Relaxed structures: AuInBi

Films of AuInBi with (11-20) faces were cut to different thicknesses. Each has the bulk's composition, and bare surfaces. Indices refer to the conventional cell of the ordered crystal (P63mc). The in-plane lattice was held at the bulk's, and all atoms relaxed.

AuInBi (P63mc), relaxed in PBEsol:
{"group": "P6_3mc", "cell": {"a": 4.49, "c": 8.934}, "sites": [["Au", "2b", "1/3", "2/3", 0.0022], ["Bi", "2b", "1/3", "2/3", 0.3519], ["In", "2a", 0, 0, 0.121]]}

The (11-20) surface of AuInBi (P63mc), 4.5 Å film, relaxed in PBEsol:
12
Lattice="8.9338 0 0 0 7.7773 0 0 0 15.2452" pbc="T T F"
In 7.516 3.344 6.234
In 3.049 4.433 6.234
Bi 6.147 0.69 6.424
Bi 1.681 7.087 6.424
Au 4.427 2.534 7.543
Au 8.894 5.244 7.543
Au 8.894 1.355 7.703
Au 4.427 6.422 7.703
Bi 1.681 3.199 8.821
Bi 6.147 4.579 8.821
In 3.049 0.544 9.011
In 7.516 7.233 9.011

The (11-20) surface of AuInBi (P63mc), 4.5 Å film, relaxed in r2SCAN:
12
Lattice="9.208 0 0 0 7.7689 0 0 0 15.2452" pbc="T T F"
In 7.791 3.389 6.143
In 3.187 4.38 6.143
Bi 6.345 0.738 6.483
Bi 1.741 7.031 6.483
Au 4.509 2.494 7.567
Au 9.113 5.275 7.567
Au 9.113 1.39 7.678
Au 4.509 6.379 7.678
Bi 1.741 3.146 8.762
Bi 6.345 4.622 8.762
In 3.187 0.495 9.102
In 7.791 7.273 9.102

The (11-20) surface of AuInBi (P63mc), 6.7 Å film, relaxed in PBEsol:
18
Lattice="8.9338 0 0 0 7.7773 0 0 0 17.4904" pbc="T T F"
Bi 5.644 0.96 6.145
Bi 1.177 6.817 6.145
Au 8.497 1.438 6.744
Au 4.03 6.339 6.744
In 3.848 3.582 6.78
In 8.315 4.195 6.78
In 2.83 0.03 8.745
Au 5.082 1.874 8.745
Bi 1.447 2.689 8.745
Bi 5.914 5.088 8.745
Au 0.615 5.903 8.745
In 7.297 7.748 8.745
Au 8.497 1.438 10.746
In 3.848 3.582 10.711
In 8.315 4.195 10.711
Au 4.03 6.339 10.746
Bi 5.644 0.96 11.346
Bi 1.177 6.817 11.346

The (11-20) surface of AuInBi (P63mc), 9.0 Å film, relaxed in PBEsol:
24
Lattice="8.9338 0 0 0 7.7773 0 0 0 19.7356" pbc="T T F"
Bi 5.15 1.659 6.829
Bi 0.683 6.119 6.829
In 7.726 3.39 6.97
In 3.26 4.388 6.97
Au 7.772 0.543 7.102
Au 3.305 7.234 7.102
Bi 1.495 1.728 7.448
Bi 5.962 6.049 7.448
Au 5.856 2.032 9.522
Au 1.389 5.745 9.522
In 3.715 0.019 9.814
In 8.181 7.759 9.814
In 3.715 3.907 9.922
In 8.181 3.87 9.922
Au 1.389 1.856 10.214
Au 5.856 5.921 10.214
Bi 5.962 2.161 12.288
Bi 1.495 5.616 12.288
Au 3.305 3.346 12.633
Au 7.772 4.432 12.633
In 3.26 0.499 12.766
In 7.726 7.278 12.766
Bi 0.683 2.23 12.907
Bi 5.15 5.547 12.907
